Relaxed structures: CeFe2Al3

In CeFe2Al3, every Al atom was replaced by Mg, Zn, Ga or In. Each began in the structure of CeFe2Al3, and the atoms and the lattice relaxed within its symmetry.

CeFe2Al3 (P6/mmm), spin-polarized, relaxed in PBEsol (doubtful):
{"group": "P6/mmm", "cell": {"a": 5.239, "c": 4.03}, "sites": [["Al", "3g", 0, 0.5, 0.5], ["Ce", "1a", 0, 0, 0], ["Fe", "2c", "1/3", "2/3", 0]]}

CeFe2Al3 (P6/mmm), spin-polarized, relaxed in r2SCAN (doubtful):
{"group": "P6/mmm", "cell": {"a": 5.306, "c": 4.175}, "sites": [["Al", "3g", 0, 0.5, 0.5], ["Ce", "1a", 0, 0, 0], ["Fe", "2c", "1/3", "2/3", 0]]}

CeFe2Mg3 (P6/mmm), spin-polarized, unstable to distortion according to a learned potential, relaxed in r2SCAN (doubtful):
{"group": "P6/mmm", "cell": {"a": 5.575, "c": 9.268}, "sites": [["Ce", "1a", 0, 0, 0], ["Ce", "1b", 0, 0, 0.5], ["Fe", "2c", "1/3", "2/3", 0], ["Fe", "2d", "1/3", "2/3", 0.5], ["Mg", "6i", 0, 0.5, 0.2491]]}

CeFe2Mg3 (P6/mmm), held on the lattice of CeFe2Al3, spin-polarized, relaxed in PBEsol (doubtful):
{"group": "P6/mmm", "cell": {"a": 5.239, "c": 4.03}, "sites": [["Ce", "1a", 0, 0, 0], ["Fe", "2c", "1/3", "2/3", 0], ["Mg", "3g", 0, 0.5, 0.5]]}
